Orthorhombic LaPtSiGe from first principles

This crystal was derived from LaPtSi2 (Cmcm) by replacing 50% of the Si by Ge in an ordered pattern.

How was it computed?
The geometry is from r2SCAN (VASP, 500 eV cutoff) under symmetry constraints. Single-point runs followed with BEEF-vdW (VASP). Values from PBEsol (VASP) and the machine-learned potential PET-OMat-S follow a separate relaxation.

Computing times, on virtual CPUs of a shared AMD EPYC server
Method | k-points | One run
r2SCAN (VASP) | 9×9×9 | 7.4 min on 16 CPUs
PBEsol (VASP) | 9×9×9 | 3 min on 6 CPUs
BEEF-vdW (VASP) | 9×9×9 | 8.3 min on 2 CPUs
PET-OMat-S | n/a | under 1 s on 1 CPU
One run is the wall time to compute the 8-atom cell from scratch, at fixed geometry with those k-points, plus any analysis of its bands, orbitals and charges, which differs between methods.

BEEF-vdW is a GGA with nonlocal correlation for dispersion forces, fitted with surface chemistry in mind. The density of states is a broadened average over interpolated bands, and can be 20% or more from the value at the Fermi level itself.

Where are the atoms?
data_LaPtSiGe
_symmetry_space_group_name_H-M 'Amm2'
_symmetry_Int_Tables_number 38
_cell_length_a 4.349
_cell_length_b 4.397
_cell_length_c 17.071
_cell_angle_alpha 90
_cell_angle_beta 90
_cell_angle_gamma 90
loop_
_atom_site_label
_atom_site_fract_x
_atom_site_fract_y
_atom_site_fract_z
Si1 0 0 0.5381
Ge1 0.5 0 0.4652
Ge2 0 0 0.2489
Si2 0.5 0 0.7501
La1 0 0 0.8929
La2 0.5 0 0.1072
Pt1 0 0 0.6791
Pt2 0.5 0 0.3184

What is known of its stability?
At 0 K, PET-OMat-S finds no imaginary vibration in a supercell of 32 atoms. Its r2SCAN energy of mixing from LaPtSi2 and LaPtGe2 in the Cmcm structure is +10 meV/atom.

What does the calculation predict?
Property | Method and value
Formation energy (eV/atom) | r2SCAN gives −1.059, PBEsol gives −1.026, PET-OMat-S gives −0.987
Volume per atom (Å³) | r2SCAN gives 20.40, PBEsol gives 19.91, PET-OMat-S gives 20.62
Bulk modulus (GPa) | PET-OMat-S gives 103
Density of states within 0.4 eV of E_F (states/eV per atom) | r2SCAN gives 0.34, PBEsol gives 0.36, BEEF-vdW gives 0.39

It has no band gap in r2SCAN.